Relaxed structures: ZrSiS

Biaxial strain was applied to ZrSiS in the (001) plane. Positive strain is tensile. The atoms and the rest of the lattice relaxed, so that the only stress is the imposed one.

ZrSiS (P4/nmm), relaxed in revPBE (SIESTA):
{"group": "P4/nmm", "origin": 2, "cell": {"a": 3.568, "c": 8.194}, "sites": [["S", "2c", 0.25, 0.25, 0.378], ["Si", "2a", 0.25, 0.75, 0], ["Zr", "2c", 0.25, 0.25, 0.7322]]}

ZrSiS (P4/nmm), -1% biaxial strain in the (001) plane, relaxed in LDA (GPAW):
{"group": "P4/nmm", "origin": 2, "cell": {"a": 3.457, "c": 8.036}, "sites": [["S", "2c", 0.25, 0.25, 0.3801], ["Si", "2a", 0.25, 0.75, 0], ["Zr", "2c", 0.25, 0.25, 0.7301]]}

ZrSiS (P4/nmm), -0.5% biaxial strain in the (001) plane, relaxed in LDA (GPAW):
{"group": "P4/nmm", "origin": 2, "cell": {"a": 3.474, "c": 8.008}, "sites": [["S", "2c", 0.25, 0.25, 0.3799], ["Si", "2a", 0.25, 0.75, 0], ["Zr", "2c", 0.25, 0.25, 0.7295]]}

ZrSiS (P4/nmm), +0.5% biaxial strain in the (001) plane, relaxed in LDA (GPAW):
{"group": "P4/nmm", "origin": 2, "cell": {"a": 3.509, "c": 7.951}, "sites": [["S", "2c", 0.25, 0.25, 0.3794], ["Si", "2a", 0.25, 0.75, 0], ["Zr", "2c", 0.25, 0.25, 0.7283]]}

ZrSiS (P4/nmm), +1% biaxial strain in the (001) plane, relaxed in LDA (GPAW):
{"group": "P4/nmm", "origin": 2, "cell": {"a": 3.527, "c": 7.922}, "sites": [["S", "2c", 0.25, 0.25, 0.3792], ["Si", "2a", 0.25, 0.75, 0], ["Zr", "2c", 0.25, 0.25, 0.7277]]}

ZrSiS (P4/nmm), +1% biaxial strain in the (001) plane, relaxed in PBE (Quantum ESPRESSO):
{"group": "P4/nmm", "origin": 2, "cell": {"a": 3.583, "c": 8.093}, "sites": [["S", "2c", 0.25, 0.25, 0.378], ["Si", "2a", 0.25, 0.75, 0], ["Zr", "2c", 0.25, 0.25, 0.7301]]}

ZrSiS (P4/nmm), +1% biaxial strain in the (001) plane, relaxed in r2SCAN (VASP):
{"group": "P4/nmm", "origin": 2, "cell": {"a": 3.585, "c": 8.083}, "sites": [["S", "2c", 0.25, 0.25, 0.3774], ["Si", "2a", 0.25, 0.75, 0], ["Zr", "2c", 0.25, 0.25, 0.7304]]}

ZrSiS (P4/nmm), +1% biaxial strain in the (001) plane, relaxed in revPBE (SIESTA):
{"group": "P4/nmm", "origin": 2, "cell": {"a": 3.602, "c": 8.132}, "sites": [["S", "2c", 0.25, 0.25, 0.378], ["Si", "2a", 0.25, 0.75, 0], ["Zr", "2c", 0.25, 0.25, 0.7308]]}

ZrSiS (P4/nmm), +1% biaxial strain in the (001) plane, other dimensions held, relaxed in LDA (GPAW):
{"group": "P4/nmm", "origin": 2, "cell": {"a": 3.527, "c": 7.981}, "sites": [["S", "2c", 0.25, 0.25, 0.379], ["Si", "2a", 0.25, 0.75, 0], ["Zr", "2c", 0.25, 0.25, 0.7284]]}
